Relaxed structures: ScTe

A uniaxial stress strained ScTe along [11-20]. Positive strain is tensile. The atoms and the rest of the lattice relaxed, so that the only stress is the imposed one.

ScTe (P63/mmc), -0.8% uniaxial strain along [11-20], relaxed in r2SCAN (VASP) (doubtful):
{"group": "Cmcm", "cell": {"a": 4.109, "b": 7.177, "c": 6.958}, "sites": [["Sc", "4a", 0, 0, 0], ["Te", "4c", 0, 0.3325, 0.25]]}

ScTe (P63/mmc), -0.8% uniaxial strain along [11-20], relaxed in PBEsol (VASP):
{"group": "Cmcm", "cell": {"a": 4.012, "b": 7.012, "c": 6.973}, "sites": [["Sc", "4a", 0, 0, 0], ["Te", "4c", 0, 0.3323, 0.25]]}

ScTe (P63/mmc), -0.8% uniaxial strain along [11-20], relaxed in MS1 (VASP):
{"group": "Cmcm", "cell": {"a": 4.094, "b": 7.149, "c": 7.013}, "sites": [["Sc", "4a", 0, 0, 0], ["Te", "4c", 0, 0.3324, 0.25]]}

ScTe (P63/mmc), -0.8% uniaxial strain along [11-20], relaxed in MS2 (VASP):
{"group": "Cmcm", "cell": {"a": 4.05, "b": 7.076, "c": 7.017}, "sites": [["Sc", "4a", 0, 0, 0], ["Te", "4c", 0, 0.3323, 0.25]]}

ScTe (P63/mmc), -1.6% uniaxial strain along [11-20], relaxed in r2SCAN (VASP) (doubtful):
{"group": "Cmcm", "cell": {"a": 4.076, "b": 7.181, "c": 6.985}, "sites": [["Sc", "4a", 0, 0, 0], ["Te", "4c", 0, 0.3316, 0.25]]}

ScTe (P63/mmc), -1.6% uniaxial strain along [11-20], relaxed in PBEsol (VASP):
{"group": "Cmcm", "cell": {"a": 3.98, "b": 7.018, "c": 6.999}, "sites": [["Sc", "4a", 0, 0, 0], ["Te", "4c", 0, 0.3313, 0.25]]}

ScTe (P63/mmc), -1.6% uniaxial strain along [11-20], relaxed in MS1 (VASP):
{"group": "Cmcm", "cell": {"a": 4.061, "b": 7.155, "c": 7.037}, "sites": [["Sc", "4a", 0, 0, 0], ["Te", "4c", 0, 0.3315, 0.25]]}

ScTe (P63/mmc), -1.6% uniaxial strain along [11-20], relaxed in MS2 (VASP):
{"group": "Cmcm", "cell": {"a": 4.017, "b": 7.081, "c": 7.044}, "sites": [["Sc", "4a", 0, 0, 0], ["Te", "4c", 0, 0.3313, 0.25]]}

ScTe (P63/mmc), -2.4% uniaxial strain along [11-20], relaxed in r2SCAN (VASP) (doubtful):
{"group": "Cmcm", "cell": {"a": 4.043, "b": 7.186, "c": 7.011}, "sites": [["Sc", "4a", 0, 0, 0], ["Te", "4c", 0, 0.3307, 0.25]]}

ScTe (P63/mmc), -2.4% uniaxial strain along [11-20], relaxed in PBEsol (VASP):
{"group": "Cmcm", "cell": {"a": 3.947, "b": 7.022, "c": 7.029}, "sites": [["Sc", "4a", 0, 0, 0], ["Te", "4c", 0, 0.3302, 0.25]]}

ScTe (P63/mmc), -2.4% uniaxial strain along [11-20], relaxed in MS1 (VASP):
{"group": "Cmcm", "cell": {"a": 4.028, "b": 7.16, "c": 7.063}, "sites": [["Sc", "4a", 0, 0, 0], ["Te", "4c", 0, 0.3305, 0.25]]}

ScTe (P63/mmc), -2.4% uniaxial strain along [11-20], relaxed in MS2 (VASP):
{"group": "Cmcm", "cell": {"a": 3.984, "b": 7.085, "c": 7.073}, "sites": [["Sc", "4a", 0, 0, 0], ["Te", "4c", 0, 0.3303, 0.25]]}

ScTe (P63/mmc), -2.4% uniaxial strain along [11-20], other dimensions held, relaxed in r2SCAN (VASP) (doubtful):
{"group": "Cmcm", "cell": {"a": 4.043, "b": 7.175, "c": 6.93}, "sites": [["Sc", "4a", 0, 0, 0], ["Te", "4c", 0, 0.3308, 0.25]]}

ScTe (P63/mmc), -2.4% uniaxial strain along [11-20], other dimensions held, relaxed in PBEsol (VASP):
{"group": "Cmcm", "cell": {"a": 3.947, "b": 7.005, "c": 6.947}, "sites": [["Sc", "4a", 0, 0, 0], ["Te", "4c", 0, 0.3305, 0.25]]}

ScTe (P63/mmc), -2.4% uniaxial strain along [11-20], other dimensions held, relaxed in MS1 (VASP):
{"group": "Cmcm", "cell": {"a": 4.028, "b": 7.147, "c": 6.984}, "sites": [["Sc", "4a", 0, 0, 0], ["Te", "4c", 0, 0.3306, 0.25]]}

ScTe (P63/mmc), -2.4% uniaxial strain along [11-20], other dimensions held, relaxed in MS2 (VASP):
{"group": "Cmcm", "cell": {"a": 3.984, "b": 7.071, "c": 6.989}, "sites": [["Sc", "4a", 0, 0, 0], ["Te", "4c", 0, 0.3305, 0.25]]}
